Monoclinic HfTiN2F2 from first principles

The starting structure is that of TiO2 (P4_2/mnm), with half of the Ti replaced by Hf and O replaced by equal parts of N and F in one ordered arrangement.

Method
PBEsol: plane-wave DFT, gave the structure
HSE06+D3(BJ)-ATM: hybrid DFT, at the PBEsol geometry
PET-OMat-S: machine-learned potential, relaxed for itself
r2SCAN: meta-GGA DFT, at the PBEsol geometry

Computing times, on virtual CPUs of a shared Intel Xeon (Granite Rapids) server
Method | k-points | One run
PBEsol | 8×12×8 | 3.2 min on 1 CPU
r2SCAN | 8×12×8 | 4.5 min on 1 CPU
HSE06+D3(BJ)-ATM | 5×7×5 | 4 min on 2 CPUs
PET-OMat-S | n/a | under 1 s on 1 CPU
One run is the wall time to compute the 6-atom cell from scratch, at fixed geometry with those k-points, plus any analysis of its bands, orbitals and charges, which differs between methods.

Structure
The crystal is monoclinic (Pm). Its primitive cell in extended XYZ format, in Å:
6
Lattice="-0.0127 0 -4.7966 0 3.2026 0 4.8443 0 0.0129" pbc="T T T"
N 3.209 1.601 -1.362
N 0.858 0 -1.138
F 3.928 0 -3.741
F 1.538 1.601 -3.435
Ti 2.468 0 -2.058
Hf 0.077 1.601 -0.225

Hf has 3 F at 2.17 to 2.27 and 3 N at 2.00 to 2.06 Å; Ti has 3 F at 2.23 to 2.31 and 3 N at 1.85 to 1.90 Å.

Properties
Property | Method and value
Band gap (eV) | PBEsol gives 1.99, HSE06+D3(BJ)-ATM gives 3.14, r2SCAN gives 2.28
Formation energy (eV/atom) | PBEsol gives −2.327
Volume per atom (Å³) | PBEsol gives 12.40, PET-OMat-S gives 12.80
Harmonic-mean hole mass (m_e) | PBEsol gives 0.99, r2SCAN gives 1.02

In PBEsol the gap is indirect; the valence edge is mainly N p; the conduction edge is mainly Ti d.

Stability
At 0 K, PET-OMat-S finds it unstable against strain.